Relaxed structures: Sn2Si3

In Sn2Si3, every Sn atom was replaced by C, Ge or Pb. Each began in the structure of Sn2Si3, and the atoms and the lattice relaxed within its symmetry.

C2Si3 (Cm), relaxed in PBEsol:
{"group": "Cm", "cell": {"a": 17.094, "b": 3.14, "c": 4.608, "beta": 105.47}, "sites": [["C", "2a", 0.1176, 0.5, 0.1344], ["C", "2a", 0.2012, 0, 0.7211], ["C", "2a", 0.2979, 0.5, 0.3233], ["C", "2a", 0.3802, 0.5, 0.5776], ["Si", "2a", 0.0131, 0.5, 0.1935], ["Si", "2a", 0.1125, 0, 0.8968], ["Si", "2a", 0.2048, 0.5, 0.4854], ["Si", "2a", 0.2916, 0, 0.0746], ["Si", "2a", 0.3934, 0, 0.8241], ["Si", "2a", 0.4879, 0.5, 0.5192]]}

Ge2Si3 (Cm), relaxed in PBEsol:
{"group": "Cm", "cell": {"a": 20.268, "b": 3.905, "c": 5.518, "beta": 105.78}, "sites": [["Ge", "2a", 0.0983, 0.5, 0.1006], ["Ge", "2a", 0.2001, 0, 0.7028], ["Ge", "2a", 0.2997, 0.5, 0.3023], ["Ge", "2a", 0.4019, 0.5, 0.1453], ["Si", "2a", 0.001, 0, 0.5028], ["Si", "2a", 0.099, 0, 0.3534], ["Si", "2a", 0.1992, 0.5, 0.9531], ["Si", "2a", 0.301, 0, 0.5547], ["Si", "2a", 0.4008, 0, 0.8922], ["Si", "2a", 0.499, 0, 0.7428]]}

Pb2Si3 (Cm), held on the lattice of Sn2Si3, relaxed in PBEsol:
{"group": "Cm", "cell": {"a": 21.519, "b": 4.153, "c": 5.881, "beta": 105.63}, "sites": [["Pb", "2a", 0.0871, 0.5, 0.101], ["Pb", "2a", 0.2015, 0, 0.7156], ["Pb", "2a", 0.3001, 0.5, 0.3067], ["Pb", "2a", 0.4119, 0.5, 0.1262], ["Si", "2a", 0.0053, 0, 0.519], ["Si", "2a", 0.0946, 0, 0.3732], ["Si", "2a", 0.1938, 0.5, 0.9713], ["Si", "2a", 0.3069, 0, 0.5767], ["Si", "2a", 0.4049, 0, 0.8551], ["Si", "2a", 0.4939, 0, 0.7053]]}
